Orthorhombic Sr5Fe2CrO10 from first principles

The starting structure is that of Sr5Ni2BiO10 (I4/mmm), with Bi replaced by Cr, and Ni replaced by Fe.

VASP relaxed the atoms and the lattice in PBE+U, with PBE PAW potentials (O, Cr_pv, Fe_pv, Sr_sv), a 520 eV cutoff, Gaussian smearing of 0.05 eV, U = 3.7 eV on Cr d, U = 5.3 eV on Fe d and 4×4×4 k-points along the computed cell's own vectors. r2SCAN was run once at that geometry, with no U, from the same starting spins. Its potential for Cr has the 3p shell in the core. The spins are collinear and spin–orbit coupling is left out, so no moment has an orbital part. An atom's moment is the part within a sphere round it, so the atoms' moments needn't add up to the cell's. In a test, such moments on V to Ni lay typically 0.2 to 0.4 μB from measured ordered moments. In a test, a search of spin orders like the one below ended with antiparallel spins for three in four known antiferromagnets, and with parallel ones for seven in eight ferromagnets.

Computing times, on virtual CPUs of a shared server
Method | k-points | Work | Runs | Total CPU time
PBE+U (VASP) | 4×4×4 | 1 cell of 18 atoms, relaxed | 35 | 20 h
r2SCAN (VASP) | 4×4×4 | 1 cell of 18 atoms, fixed geometry | 1 | 78 min
A total includes any relaxation, mostly from another method's geometry, and further runs for band edges, spin states, other properties or references, whose cells and meshes can differ.

The PBE+U formation energy is against the pure elements, each relaxed by the same method but with no U on Cr or Fe. It includes the fitted corrections of Wang et al. (2021) that the Materials Project uses: −0.687 eV for each O, −1.999 eV for each Cr and −2.256 eV for each Fe. In a test on known compounds, such values lay typically 0.05 eV per atom from measured enthalpies, and over 0.18 in one case of ten. It doesn't show whether the crystal is stable against other compounds.

The crystal is orthorhombic (Fmm2). Its 18-atom cell in fractional coordinates:
a, b, c = 5.5, 5.5, 9.741 Å; α, β, γ = 106.45°, 73.55°, 90.19°
O 0.4973 0.0046 0.501
O 0.9973 0.5046 0.501
O 0.4932 0.5087 0.5106
O 0.0028 0.9991 0.4913
O 0.8571 0.1448 0.2597
O 0.1159 0.886 0.7422
O 0.4505 0.5514 0.1818
O 0.6313 0.3706 0.8202
O 0.103 0.5276 0.001
O 0.4743 0.8989 0.001
Cr 0.4346 0.5673 0.001
Fe 0.2333 0.7686 0.5275
Fe 0.7599 0.242 0.4744
Sr 0.9996 0.0023 0.001
Sr 0.3532 0.1598 0.2944
Sr 0.8421 0.6487 0.2944
Sr 0.6466 0.8664 0.7075
Sr 0.1355 0.3553 0.7075

Spin moments in μB, in the same order of atoms:
PBE+U: 0.00 0.00 0.00 0.00 −0.14 0.14 −0.02 −0.03 −0.01 −0.01 2.01 4.14 −4.14 0.00 0.00 0.00 0.00 0.00
r2SCAN: 0.00 0.00 0.00 0.00 −0.18 0.18 0.00 −0.01 0.01 0.01 1.88 3.90 −3.90 0.00 0.00 0.00 0.00 0.00

Net spin moment of the 18-atom cell: PBE+U gives 2.00 μB, r2SCAN gives 1.99 μB
Formation energy: PBE+U gives −2.625 eV/atom
Volume: PBE+U gives 15.00 Å³ per atom

In PBE+U the state given has antiparallel spins that don't cancel, and a gap at the computed k-points. Its spins started with sizes of 4 μB on Cr and 5 μB on Fe. The crystal was first relaxed from a start with parallel spins, and two other patterns of signs were then tried at that geometry. The lower lay 4 meV per atom of Cr or Fe below the first state, so it was relaxed in its turn and was taken further. The first had parallel spins, with a net moment of 12.00 μB for this cell. So small a difference leaves the true order open. While the symmetry was kept, the lowest of these states had partly filled d levels and no gap. So it was relaxed again with no symmetry, which lets the d orbitals fill otherwise. That lowered it by 151 meV per atom, and gave the structure and values here. The orders weren't compared again. Any distortions of under 0.02 Å were then averaged out. The crystal started in the space group I4/mmm and ended in Fmm2. That change may belong to this one state at 0 K, and need not be seen in a sample.